Relaxed structures: Nb2F5

One point defect at a time was put into Nb2F5: F vacancy (site 1 of 2); F vacancy (site 2 of 2). The perfect cell has 42 atoms. Its lattice was held, and the atoms relaxed.

A neutral F vacancy (site 1 of 2) in Nb2F5 (Im-3m), 42-atom cell, relaxed in r2SCAN:
{"group": "P4/mmm", "cell": {"a": 8.197, "c": 8.197}, "sites": [["F", "1c", 0.5, 0.5, 0], ["F", "2e", 0, 0.5, 0.5], ["F", "2f", 0, 0.5, 0], ["F", "4j", 0.2528, 0.2528, 0], ["F", "4k", 0.247, 0.247, 0.5], ["F", "8s", 0, 0.2509, 0.2529], ["F", "8t", 0.2484, 0.5, 0.2484], ["Nb", "2g", 0, 0, 0.2313], ["Nb", "2h", 0.5, 0.5, 0.2593], ["Nb", "4l", 0, 0.2403, 0], ["Nb", "4o", 0.2597, 0.5, 0.5]]}

A neutral F vacancy (site 1 of 2) in Nb2F5 (Im-3m), 42-atom cell, relaxed in PBEsol:
{"group": "P4/mmm", "cell": {"a": 8.205, "c": 8.205}, "sites": [["F", "1c", 0.5, 0.5, 0], ["F", "2e", 0, 0.5, 0.5], ["F", "2f", 0, 0.5, 0], ["F", "4j", 0.2515, 0.2515, 0], ["F", "4k", 0.2485, 0.2485, 0.5], ["F", "8s", 0, 0.2493, 0.2514], ["F", "8t", 0.2497, 0.5, 0.2497], ["Nb", "2g", 0, 0, 0.2297], ["Nb", "2h", 0.5, 0.5, 0.2603], ["Nb", "4l", 0, 0.2397, 0], ["Nb", "4o", 0.2606, 0.5, 0.5]]}

A neutral F vacancy (site 2 of 2) in Nb2F5 (Im-3m), 42-atom cell, relaxed in r2SCAN:
{"group": "Amm2", "cell": {"a": 8.197, "b": 11.593, "c": 11.593}, "sites": [["F", "2a", 0, 0, 0.2506], ["F", "2a", 0, 0, 0.5112], ["F", "2b", 0.5, 0, 0.2499], ["F", "2b", 0.5, 0, 0.7529], ["F", "2b", 0.5, 0, 0.997], ["F", "4d", 0, 0.2469, 0.5007], ["F", "4d", 0, 0.2471, 0.7464], ["F", "4e", 0.5, 0.2484, 0.2494], ["F", "4e", 0.5, 0.2488, 0.0013], ["F", "8f", 0.2473, 0.1224, 0.6301], ["F", "8f", 0.2482, 0.1247, 0.3746], ["F", "8f", 0.2521, 0.1258, 0.1211], ["F", "8f", 0.2555, 0.1323, 0.875], ["Nb", "4c", 0.2402, 0, 0.9943], ["Nb", "4c", 0.2605, 0, 0.501], ["Nb", "4d", 0, 0.1179, 0.1171], ["Nb", "4d", 0, 0.1251, 0.8799], ["Nb", "4e", 0.5, 0.1204, 0.6217], ["Nb", "4e", 0.5, 0.1205, 0.3807]]}

A neutral F vacancy (site 2 of 2) in Nb2F5 (Im-3m), 42-atom cell, relaxed in PBEsol:
{"group": "Amm2", "cell": {"a": 8.205, "b": 11.603, "c": 11.603}, "sites": [["F", "2a", 0, 0, 0.2489], ["F", "2a", 0, 0, 0.5102], ["F", "2b", 0.5, 0, 0.2516], ["F", "2b", 0.5, 0, 0.7519], ["F", "2b", 0.5, 0, 0.9965], ["F", "4d", 0, 0.2462, 0.7462], ["F", "4d", 0, 0.2483, 0.5004], ["F", "4e", 0.5, 0.2487, 0.25], ["F", "4e", 0.5, 0.2499, 0.5016], ["F", "8f", 0.2488, 0.1221, 0.6295], ["F", "8f", 0.2496, 0.1241, 0.3756], ["F", "8f", 0.2507, 0.1251, 0.1203], ["F", "8f", 0.2533, 0.1314, 0.8755], ["Nb", "4c", 0.2393, 0, 0.9944], ["Nb", "4c", 0.2614, 0, 0.5014], ["Nb", "4d", 0, 0.1177, 0.1166], ["Nb", "4d", 0, 0.1242, 0.88], ["Nb", "4e", 0.5, 0.1199, 0.6216], ["Nb", "4e", 0.5, 0.12, 0.3816]]}
